Relaxed structures: Na2Se

Biaxial strain was applied to Na2Se in the (001) plane. Positive strain is tensile. The atoms and the rest of the lattice relaxed, so that the only stress is the imposed one.

Na2Se (Fm-3m), +1% biaxial strain in the (001) plane, relaxed in PBEsol (Quantum ESPRESSO):
{"group": "I4/mmm", "cell": {"a": 4.843, "c": 6.737}, "sites": [["Na", "4d", 0, 0.5, 0.25], ["Se", "2a", 0, 0, 0]]}

Na2Se (Fm-3m), +1% biaxial strain in the (001) plane, relaxed in PBE (VASP):
{"group": "I4/mmm", "cell": {"a": 4.883, "c": 6.794}, "sites": [["Na", "4d", 0, 0.5, 0.25], ["Se", "2a", 0, 0, 0]]}

Na2Se (Fm-3m), +1% biaxial strain in the (001) plane, relaxed in r2SCAN+D3(BJ) (GPAW):
{"group": "I4/mmm", "cell": {"a": 4.802, "c": 6.678}, "sites": [["Na", "4d", 0, 0.5, 0.25], ["Se", "2a", 0, 0, 0]]}

Na2Se (Fm-3m), +1% biaxial strain in the (001) plane, relaxed in PBE+D3(BJ) (CP2K):
{"group": "I4/mmm", "cell": {"a": 4.821, "c": 6.707}, "sites": [["Na", "4d", 0, 0.5, 0.25], ["Se", "2a", 0, 0, 0]]}

Na2Se (Fm-3m), +2% biaxial strain in the (001) plane, relaxed in PBEsol (Quantum ESPRESSO):
{"group": "I4/mmm", "cell": {"a": 4.891, "c": 6.695}, "sites": [["Na", "4d", 0, 0.5, 0.25], ["Se", "2a", 0, 0, 0]]}

Na2Se (Fm-3m), +2% biaxial strain in the (001) plane, relaxed in PBE (VASP):
{"group": "I4/mmm", "cell": {"a": 4.932, "c": 6.753}, "sites": [["Na", "4d", 0, 0.5, 0.25], ["Se", "2a", 0, 0, 0]]}

Na2Se (Fm-3m), +2% biaxial strain in the (001) plane, relaxed in r2SCAN+D3(BJ) (GPAW):
{"group": "I4/mmm", "cell": {"a": 4.85, "c": 6.634}, "sites": [["Na", "4d", 0, 0.5, 0.25], ["Se", "2a", 0, 0, 0]]}

Na2Se (Fm-3m), +2% biaxial strain in the (001) plane, relaxed in PBE+D3(BJ) (CP2K):
{"group": "I4/mmm", "cell": {"a": 4.868, "c": 6.666}, "sites": [["Na", "4d", 0, 0.5, 0.25], ["Se", "2a", 0, 0, 0]]}

Na2Se (Fm-3m), +3% biaxial strain in the (001) plane, relaxed in PBEsol (Quantum ESPRESSO):
{"group": "I4/mmm", "cell": {"a": 4.938, "c": 6.656}, "sites": [["Na", "4d", 0, 0.5, 0.25], ["Se", "2a", 0, 0, 0]]}

Na2Se (Fm-3m), +3% biaxial strain in the (001) plane, relaxed in PBE (VASP):
{"group": "I4/mmm", "cell": {"a": 4.98, "c": 6.714}, "sites": [["Na", "4d", 0, 0.5, 0.25], ["Se", "2a", 0, 0, 0]]}

Na2Se (Fm-3m), +3% biaxial strain in the (001) plane, relaxed in r2SCAN+D3(BJ) (GPAW):
{"group": "I4/mmm", "cell": {"a": 4.897, "c": 6.592}, "sites": [["Na", "4d", 0, 0.5, 0.25], ["Se", "2a", 0, 0, 0]]}

Na2Se (Fm-3m), +3% biaxial strain in the (001) plane, relaxed in PBE+D3(BJ) (CP2K):
{"group": "I4/mmm", "cell": {"a": 4.916, "c": 6.626}, "sites": [["Na", "4d", 0, 0.5, 0.25], ["Se", "2a", 0, 0, 0]]}

Na2Se (Fm-3m), +3% biaxial strain in the (001) plane, other dimensions held, relaxed in PBEsol (Quantum ESPRESSO):
{"group": "I4/mmm", "cell": {"a": 4.938, "c": 6.781}, "sites": [["Na", "4d", 0, 0.5, 0.25], ["Se", "2a", 0, 0, 0]]}

Na2Se (Fm-3m), +3% biaxial strain in the (001) plane, other dimensions held, relaxed in PBE (VASP):
{"group": "I4/mmm", "cell": {"a": 4.98, "c": 6.838}, "sites": [["Na", "4d", 0, 0.5, 0.25], ["Se", "2a", 0, 0, 0]]}

Na2Se (Fm-3m), +3% biaxial strain in the (001) plane, other dimensions held, relaxed in r2SCAN+D3(BJ) (GPAW):
{"group": "I4/mmm", "cell": {"a": 4.897, "c": 6.724}, "sites": [["Na", "4d", 0, 0.5, 0.25], ["Se", "2a", 0, 0, 0]]}

Na2Se (Fm-3m), +3% biaxial strain in the (001) plane, other dimensions held, relaxed in PBE+D3(BJ) (CP2K):
{"group": "I4/mmm", "cell": {"a": 4.916, "c": 6.75}, "sites": [["Na", "4d", 0, 0.5, 0.25], ["Se", "2a", 0, 0, 0]]}
